Trigonal Co3PtCu3 from first principles

The starting structure is that of Co (Fm-3m), with 1/7 of the Co replaced by Pt and 3/7 of the Co replaced by Cu in one ordered arrangement.

PBEsol: plane-wave DFT (VASP), gave the structure
SevenNet-l3i5: machine-learned potential, relaxed for itself
r2SCAN: meta-GGA DFT (VASP), at the PBEsol geometry

Computing times, on virtual CPUs of a shared Intel Xeon server
Method | k-points | One run
PBEsol (VASP) | 18×18×18 | not given
r2SCAN (VASP) | 18×18×18 | not given
MS1 (VASP) | 18×18×18 | not given
SevenNet-l3i5 | n/a | under 1 s on 1 CPU
PBEsol+DMFT (w2dynamics) | 16×16×16 | 13 min on 16 CPUs
One run is the wall time to compute the 7-atom cell from scratch, at fixed geometry with those k-points, plus any analysis of its bands, orbitals and charges, which differs between methods. DMFT's k-points and times are for primitive cells, which can have fewer atoms, and one run covers its bands and all the iterations of its loop.

The density of states is a broadened average over interpolated bands, and can be 20% or more from the value at the Fermi level itself. The spins were started parallel, and another order may lie lower.

The crystal is trigonal (R3m). Its primitive cell in JSON:
{"lattice_angstrom": [[-2.5576, 0.0, 0.0], [1.2788, -2.2149, 0.0], [1.2788, 0.7383, 14.5054]], "species": ["Co", "Co", "Co", "Cu", "Cu", "Cu", "Pt"], "fractional": [[0.5749, 0.2874, 0.8623], [0.2801, 0.1401, 0.4202], [0.4277, 0.7139, 0.1416], [0.0013, 0.0006, 0.0019], [0.1494, 0.5747, 0.724], [0.854, 0.427, 0.281], [0.7127, 0.8564, 0.5691]]}

Property | PBEsol | SevenNet-l3i5 | r2SCAN
Formation energy (eV/atom) | 0.140 | 0.120 | n/a
Spin moment per atom (μB) | 0.72 | n/a | 0.81
Volume per atom (Å³) | 11.74 | 12.26 | n/a
Bulk modulus (GPa) | n/a | 210 | n/a
Density of states at E_F (states/eV per atom) | 1.00 | n/a | 0.68

It has no band gap in PBEsol, and the states at the Fermi level are mainly Co d. The force field EAM disagrees on the bulk modulus, giving 147 GPa. Dynamical mean-field theory (PBEsol+DMFT in w2dynamics; U = 7.3 eV and J = 0.88 eV on Co d) describes the paramagnet at 600 K. Such results depend on U and J. The paramagnet is a metal whose quasiparticles are damped, so its mass enhancement is rough. It has a mass enhancement of 3.1 and unscreened d moments of up to 1.3 μB.

At 0 K, SevenNet-l3i5 finds no imaginary vibration at the zone centre. In PBEsol it is unstable against its elements.